Relaxed structures: In4P3As

In In4P3As, every In atom was replaced by Al or Ga. Each began in the structure of In4P3As, and the atoms and the lattice relaxed within its symmetry.

In4P3As (Pmm2), relaxed in r2SCAN (our DFT code):
{"group": "Pmm2", "cell": {"a": 4.212, "b": 8.429, "c": 5.951}, "sites": [["As", "1d", 0.5, 0.5, 0.7494], ["In", "1a", 0, 0, 0.9964], ["In", "1b", 0, 0.5, 0.0117], ["In", "2h", 0.5, 0.2442, 0.4961], ["P", "1c", 0.5, 0, 0.7504], ["P", "2g", 0, 0.2465, 0.2499]]}

In4P3As (Pmm2), relaxed in PBEsol (our DFT code):
{"group": "Pmm2", "cell": {"a": 4.193, "b": 8.393, "c": 5.922}, "sites": [["As", "1d", 0.5, 0.5, 0.7493], ["In", "1a", 0, 0, 0.9963], ["In", "1b", 0, 0.5, 0.0122], ["In", "2h", 0.5, 0.2439, 0.4959], ["P", "1c", 0.5, 0, 0.7505], ["P", "2g", 0, 0.2463, 0.2499]]}

In4P3As (Pmm2), relaxed in HSE06 (VASP):
{"group": "Pmm2", "cell": {"a": 4.207, "b": 8.416, "c": 5.949}, "sites": [["As", "1d", 0.5, 0.5, 0.7495], ["In", "1a", 0, 0, 0.9963], ["In", "1b", 0, 0.5, 0.0117], ["In", "2h", 0.5, 0.2441, 0.4961], ["P", "1c", 0.5, 0, 0.7504], ["P", "2g", 0, 0.2465, 0.25]]}

In4P3As (Pmm2), relaxed in sX-LDA (VASP):
{"group": "Pmm2", "cell": {"a": 4.183, "b": 8.366, "c": 5.898}, "sites": [["As", "1d", 0.5, 0.5, 0.7496], ["In", "1a", 0, 0, 0.9968], ["In", "1b", 0, 0.5, 0.0099], ["In", "2h", 0.5, 0.2451, 0.4967], ["P", "1c", 0.5, 0, 0.7503], ["P", "2g", 0, 0.247, 0.25]]}

Al4P3As (Pmm2), relaxed in r2SCAN (our DFT code):
{"group": "Pmm2", "cell": {"a": 3.909, "b": 7.818, "c": 5.525}, "sites": [["Al", "1a", 0, 0, 0.9964], ["Al", "1b", 0, 0.5, 0.0119], ["Al", "2h", 0.5, 0.2438, 0.4959], ["As", "1d", 0.5, 0.5, 0.7496], ["P", "1c", 0.5, 0, 0.7502], ["P", "2g", 0, 0.2464, 0.25]]}

Al4P3As (Pmm2), relaxed in PBEsol (our DFT code):
{"group": "Pmm2", "cell": {"a": 3.904, "b": 7.808, "c": 5.517}, "sites": [["Al", "1a", 0, 0, 0.9961], ["Al", "1b", 0, 0.5, 0.0125], ["Al", "2h", 0.5, 0.2435, 0.4957], ["As", "1d", 0.5, 0.5, 0.7495], ["P", "1c", 0.5, 0, 0.7504], ["P", "2g", 0, 0.2461, 0.25]]}

Al4P3As (Pmm2), relaxed in sX-LDA (VASP):
{"group": "Pmm2", "cell": {"a": 3.865, "b": 7.73, "c": 5.457}, "sites": [["Al", "1a", 0, 0, 0.9967], ["Al", "1b", 0, 0.5, 0.0106], ["Al", "2h", 0.5, 0.2445, 0.4964], ["As", "1d", 0.5, 0.5, 0.7497], ["P", "1c", 0.5, 0, 0.7502], ["P", "2g", 0, 0.2467, 0.25]]}

Ga4P3As (Pmm2), relaxed in r2SCAN (our DFT code):
{"group": "Pmm2", "cell": {"a": 3.892, "b": 7.789, "c": 5.499}, "sites": [["As", "1d", 0.5, 0.5, 0.7498], ["Ga", "1a", 0, 0, 0.9961], ["Ga", "1b", 0, 0.5, 0.0127], ["Ga", "2h", 0.5, 0.2434, 0.4958], ["P", "1c", 0.5, 0, 0.75], ["P", "2g", 0, 0.2463, 0.2499]]}

Ga4P3As (Pmm2), relaxed in PBEsol (our DFT code):
{"group": "Pmm2", "cell": {"a": 3.884, "b": 7.775, "c": 5.486}, "sites": [["As", "1d", 0.5, 0.5, 0.7496], ["Ga", "1a", 0, 0, 0.996], ["Ga", "1b", 0, 0.5, 0.0132], ["Ga", "2h", 0.5, 0.2431, 0.4956], ["P", "1c", 0.5, 0, 0.7502], ["P", "2g", 0, 0.2461, 0.2499]]}

Ga4P3As (Pmm2), relaxed in HSE06 (VASP):
{"group": "Pmm2", "cell": {"a": 3.896, "b": 7.794, "c": 5.512}, "sites": [["As", "1d", 0.5, 0.5, 0.7498], ["Ga", "1a", 0, 0, 0.9961], ["Ga", "1b", 0, 0.5, 0.0127], ["Ga", "2h", 0.5, 0.2434, 0.4957], ["P", "1c", 0.5, 0, 0.75], ["P", "2g", 0, 0.2462, 0.25]]}

Ga4P3As (Pmm2), relaxed in sX-LDA (VASP):
{"group": "Pmm2", "cell": {"a": 3.877, "b": 7.753, "c": 5.472}, "sites": [["As", "1d", 0.5, 0.5, 0.7499], ["Ga", "1a", 0, 0, 0.9966], ["Ga", "1b", 0, 0.5, 0.0107], ["Ga", "2h", 0.5, 0.2444, 0.4964], ["P", "1c", 0.5, 0, 0.75], ["P", "2g", 0, 0.2468, 0.25]]}
